Computed properties of Ni3Pt2Cu3 (P4mm)

Ni3Pt2Cu3 was modelled from Co3Pt2Cu3 (P4mm; itself made from Ni3Fe by substitution) by replacing Co by Ni.

The geometry is from PBEsol (GPAW, 650 eV cutoff) under symmetry constraints. Single-point runs followed with MS2 (VASP). Values from the machine-learned potential PET-OMat-S follow a separate relaxation.

Computing times, on virtual CPUs of a shared server
Method | k-points | One run
PBEsol (GPAW) | 11×11×5 | 3.7 min on 8 CPUs
MS2 (VASP) | 11×11×5 | not given
PET-OMat-S | n/a | under 1 s on 1 CPU
One run is the wall time to compute the 8-atom cell from scratch, at fixed geometry with those k-points, plus any analysis of its bands, orbitals and charges, which differs between methods.

The density of states is a broadened average over interpolated bands, and can be 20% or more from the value at the Fermi level itself. Bulk Ni3Pt2Cu3 was computed with parallel spins. At its relaxed geometry under PBEsol, one antiparallel start ends about 20 meV per magnetic atom higher, and no other order was tried.

The crystal is tetragonal (P4mm). Its primitive cell in extended XYZ format, in Å:
8
Lattice="-3.6357 0 0 0 -3.6357 0 0 0 7.2925" pbc="T T T"
Ni -1.818 -1.818 3.711
Ni -1.818 0 5.444
Ni 0 -1.818 5.444
Cu -1.818 -1.818 7.262
Cu -1.818 0 1.834
Cu 0 -1.818 1.834
Pt 0 0 7.259
Pt 0 0 3.674

Property | Method and value
Formation energy (eV/atom) | PBEsol gives −0.062, PET-OMat-S gives −0.082
Spin moment per atom (μB) | PBEsol gives 0.26, MS2 gives 0.38
Volume per atom (Å³) | PBEsol gives 12.05, PET-OMat-S gives 12.46
Bulk modulus (GPa) | PET-OMat-S gives 187
Density of states at E_F (states/eV per atom) | PBEsol gives 1.20, MS2 gives 0.73

It has no band gap in PBEsol, and the states at the Fermi level are mainly Ni d.

At 0 K, PET-OMat-S finds no imaginary vibration in a supercell of 32 atoms.